Relaxed structures: IrZn2Ge

In IrZn2Ge, every Ir atom was replaced by Cu, Ru or Au. Each began in the structure of IrZn2Ge, and the atoms and the lattice relaxed within its symmetry.

IrZn2Ge (P63/mmc), relaxed in OFR2 (VASP):
{"group": "P6_3/mmc", "cell": {"a": 4.148, "c": 8.221}, "sites": [["Ge", "2b", 0, 0, 0.25], ["Ir", "2c", "1/3", "2/3", 0.25], ["Zn", "4f", "1/3", "2/3", 0.5688]]}

IrZn2Ge (P63/mmc), relaxed in HSE06 (our DFT code):
{"group": "P6_3/mmc", "cell": {"a": 4.159, "c": 8.289}, "sites": [["Ge", "2b", 0, 0, 0.25], ["Ir", "2c", "1/3", "2/3", 0.25], ["Zn", "4f", "1/3", "2/3", 0.5705]]}

CuZn2Ge (P63/mmc), unstable to distortion according to a learned potential, relaxed in OFR2 (VASP):
{"group": "P6_3/mmc", "cell": {"a": 4.174, "c": 7.909}, "sites": [["Cu", "2c", "1/3", "2/3", 0.25], ["Ge", "2b", 0, 0, 0.25], ["Zn", "4f", "1/3", "2/3", 0.5708]]}

CuZn2Ge (P63/mmc), unstable to distortion according to a learned potential, relaxed in HSE06 (our DFT code):
{"group": "P6_3/mmc", "cell": {"a": 4.226, "c": 8.061}, "sites": [["Cu", "2c", "1/3", "2/3", 0.25], ["Ge", "2b", 0, 0, 0.25], ["Zn", "4f", "1/3", "2/3", 0.5713]]}

RuZn2Ge (P63/mmc), relaxed in PBEsol (our DFT code):
{"group": "P6_3/mmc", "cell": {"a": 4.09, "c": 8.346}, "sites": [["Ge", "2b", 0, 0, 0.25], ["Ru", "2c", "1/3", "2/3", 0.25], ["Zn", "4f", "1/3", "2/3", 0.5652]]}

RuZn2Ge (P63/mmc), relaxed in OFR2 (VASP):
{"group": "P6_3/mmc", "cell": {"a": 4.09, "c": 8.396}, "sites": [["Ge", "2b", 0, 0, 0.25], ["Ru", "2c", "1/3", "2/3", 0.25], ["Zn", "4f", "1/3", "2/3", 0.5641]]}

RuZn2Ge (P63/mmc), relaxed in HSE06 (our DFT code):
{"group": "P6_3/mmc", "cell": {"a": 4.087, "c": 8.54}, "sites": [["Ge", "2b", 0, 0, 0.25], ["Ru", "2c", "1/3", "2/3", 0.25], ["Zn", "4f", "1/3", "2/3", 0.5636]]}

AuZn2Ge (P63/mmc), unstable to distortion according to a learned potential, relaxed in PBEsol (our DFT code):
{"group": "P6_3/mmc", "cell": {"a": 4.534, "c": 7.693}, "sites": [["Au", "2c", "1/3", "2/3", 0.25], ["Ge", "2b", 0, 0, 0.25], ["Zn", "4f", "1/3", "2/3", 0.5823]]}

AuZn2Ge (P63/mmc), unstable to distortion according to a learned potential, relaxed in OFR2 (VASP):
{"group": "P6_3/mmc", "cell": {"a": 4.538, "c": 7.697}, "sites": [["Au", "2c", "1/3", "2/3", 0.25], ["Ge", "2b", 0, 0, 0.25], ["Zn", "4f", "1/3", "2/3", 0.5821]]}

AuZn2Ge (P63/mmc), unstable to distortion according to a learned potential, relaxed in HSE06 (our DFT code):
{"group": "P6_3/mmc", "cell": {"a": 4.566, "c": 7.894}, "sites": [["Au", "2c", "1/3", "2/3", 0.25], ["Ge", "2b", 0, 0, 0.25], ["Zn", "4f", "1/3", "2/3", 0.5796]]}

CuZn2Ge (P63/mmc), held on the lattice of IrZn2Ge, relaxed in OFR2 (VASP):
{"group": "P6_3/mmc", "cell": {"a": 4.148, "c": 8.221}, "sites": [["Cu", "2c", "1/3", "2/3", 0.25], ["Ge", "2b", 0, 0, 0.25], ["Zn", "4f", "1/3", "2/3", 0.5681]]}

CuZn2Ge (P63/mmc), held on the lattice of IrZn2Ge, relaxed in HSE06 (our DFT code):
{"group": "P6_3/mmc", "cell": {"a": 4.159, "c": 8.288}, "sites": [["Cu", "2c", "1/3", "2/3", 0.25], ["Ge", "2b", 0, 0, 0.25], ["Zn", "4f", "1/3", "2/3", 0.5711]]}
